Relaxed structures: Rb2Ca2AsSb

In Rb2Ca2AsSb, every Ca atom was replaced by Sr or Ba. Each began in the structure of Rb2Ca2AsSb, and the atoms and the lattice relaxed within its symmetry.

Rb2Ca2AsSb (P4mm), relaxed in HSE06 (VASP):
{"group": "P4mm", "cell": {"a": 5.269, "c": 8.283}, "sites": [["As", "1b", 0.5, 0.5, 0.8164], ["Ca", "2c", 0, 0.5, 0.6447], ["Rb", "1a", 0, 0, 0.9994], ["Rb", "1b", 0.5, 0.5, 0.2619], ["Sb", "1a", 0, 0, 0.4363]]}

Rb2Ca2AsSb (P4mm), relaxed in PBEsol+D3(BJ) (Quantum ESPRESSO):
{"group": "P4mm", "cell": {"a": 5.095, "c": 8.0}, "sites": [["As", "1b", 0.5, 0.5, 0.825], ["Ca", "2c", 0, 0.5, 0.6457], ["Rb", "1a", 0, 0, 0.9973], ["Rb", "1b", 0.5, 0.5, 0.2599], ["Sb", "1a", 0, 0, 0.4301]]}

Rb2Sr2AsSb (P4mm), relaxed in PBEsol (VASP):
{"group": "P4mm", "cell": {"a": 5.492, "c": 8.247}, "sites": [["As", "1b", 0.5, 0.5, 0.8242], ["Rb", "1a", 0, 0, 0.0055], ["Rb", "1b", 0.5, 0.5, 0.2528], ["Sb", "1a", 0, 0, 0.4295], ["Sr", "2c", 0, 0.5, 0.6458]]}

Rb2Sr2AsSb (P4mm), relaxed in r2SCAN (VASP):
{"group": "P4mm", "cell": {"a": 5.558, "c": 8.338}, "sites": [["As", "1b", 0.5, 0.5, 0.8226], ["Rb", "1a", 0, 0, 0.0058], ["Rb", "1b", 0.5, 0.5, 0.2519], ["Sb", "1a", 0, 0, 0.4316], ["Sr", "2c", 0, 0.5, 0.6458]]}

Rb2Sr2AsSb (P4mm), relaxed in PBEsol+D3(BJ) (Quantum ESPRESSO):
{"group": "P4mm", "cell": {"a": 5.345, "c": 8.122}, "sites": [["As", "1b", 0.5, 0.5, 0.8328], ["Rb", "1a", 0, 0, 0.002], ["Rb", "1b", 0.5, 0.5, 0.254], ["Sb", "1a", 0, 0, 0.4226], ["Sr", "2c", 0, 0.5, 0.6461]]}

Rb2Ba2AsSb (P4mm), unstable to distortion according to a learned potential, relaxed in PBEsol+D3(BJ) (Quantum ESPRESSO):
{"group": "P4mm", "cell": {"a": 5.487, "c": 8.363}, "sites": [["As", "1b", 0.5, 0.5, 0.8465], ["Ba", "2c", 0, 0.5, 0.6465], ["Rb", "1a", 0, 0, 0.005], ["Rb", "1b", 0.5, 0.5, 0.2487], ["Sb", "1a", 0, 0, 0.4105]]}

Rb2Sr2AsSb (P4mm), held on the lattice of Rb2Ca2AsSb, relaxed in HSE06 (VASP):
{"group": "P4mm", "cell": {"a": 5.269, "c": 8.283}, "sites": [["As", "1b", 0.5, 0.5, 0.8378], ["Rb", "1a", 0, 0, 0.0027], ["Rb", "1b", 0.5, 0.5, 0.2528], ["Sb", "1a", 0, 0, 0.4185], ["Sr", "2c", 0, 0.5, 0.6458]]}

Rb2Sr2AsSb (P4mm), held on the lattice of Rb2Ca2AsSb, relaxed in PBEsol (VASP):
{"group": "P4mm", "cell": {"a": 5.214, "c": 8.157}, "sites": [["As", "1b", 0.5, 0.5, 0.8404], ["Rb", "1a", 0, 0, 0.0007], ["Rb", "1b", 0.5, 0.5, 0.2543], ["Sb", "1a", 0, 0, 0.416], ["Sr", "2c", 0, 0.5, 0.6461]]}

Rb2Sr2AsSb (P4mm), held on the lattice of Rb2Ca2AsSb, relaxed in r2SCAN (VASP):
{"group": "P4mm", "cell": {"a": 5.27, "c": 8.258}, "sites": [["As", "1b", 0.5, 0.5, 0.8385], ["Rb", "1a", 0, 0, 0.0014], ["Rb", "1b", 0.5, 0.5, 0.2531], ["Sb", "1a", 0, 0, 0.4182], ["Sr", "2c", 0, 0.5, 0.6462]]}

Rb2Sr2AsSb (P4mm), held on the lattice of Rb2Ca2AsSb, relaxed in PBEsol+D3(BJ) (Quantum ESPRESSO):
{"group": "P4mm", "cell": {"a": 5.095, "c": 8.0}, "sites": [["As", "1b", 0.5, 0.5, 0.8469], ["Rb", "1a", 0, 0, 0.9974], ["Rb", "1b", 0.5, 0.5, 0.256], ["Sb", "1a", 0, 0, 0.4107], ["Sr", "2c", 0, 0.5, 0.6463]]}
